Computed properties of Fe3Ni5Zn2 (P4/mmm)

The starting structure is that of NiFe (P4/mmm), with 2/5 of the Fe replaced by Zn in one ordered arrangement.

Method
The geometry is from PBE (GPAW, 600 eV cutoff) under symmetry constraints. Values from the machine-learned potential MACE-MPA-0 follow a separate relaxation.

Computing times, on virtual CPUs of a shared server
Method | k-points | One run
PBE (GPAW) | 12×12×2 | 7.3 min on 8 CPUs
MACE-MPA-0 | n/a | under 1 s on 1 CPU
One run is the wall time to compute the 10-atom cell from scratch, at fixed geometry with those k-points, plus any analysis of its bands, orbitals and charges, which differs between methods.

The density of states is a broadened average over interpolated bands, and can be 20% or more from the value at the Fermi level itself. The spins were started parallel, and another order may lie lower. The k-mesh alone can make changes of about 3% in the density of states, so its trend here is hardly resolved.

Structure
{"space_group": "P4/mmm (No. 123)", "abc_angstrom": [2.582, 2.582, 17.47], "angles": [90, 90, 90], "sites": [["Fe", "2g", 0, 0, 0.4003], ["Fe", "1a", 0, 0, 0], ["Ni", "2h", 0.5, 0.5, 0.302], ["Ni", "2h", 0.5, 0.5, 0.0979], ["Ni", "1d", 0.5, 0.5, 0.5], ["Zn", "2g", 0, 0, 0.2]]}

Properties
Property | Method and value
Formation energy (eV/atom) | PBE gives −0.124, MACE-MPA-0 gives −0.114
Spin moment per atom (μB) | PBE gives 1.02
Volume per atom (Å³) | PBE gives 11.65, MACE-MPA-0 gives 11.78
Bulk modulus (GPa) | MACE-MPA-0 gives 162
Density of states at E_F (states/eV per atom) | PBE gives 0.59

It has no band gap in PBE, and the states at the Fermi level are mainly Ni d and Fe d.

Stability
At 0 K, MACE-MPA-0 finds no imaginary vibration at the zone centre.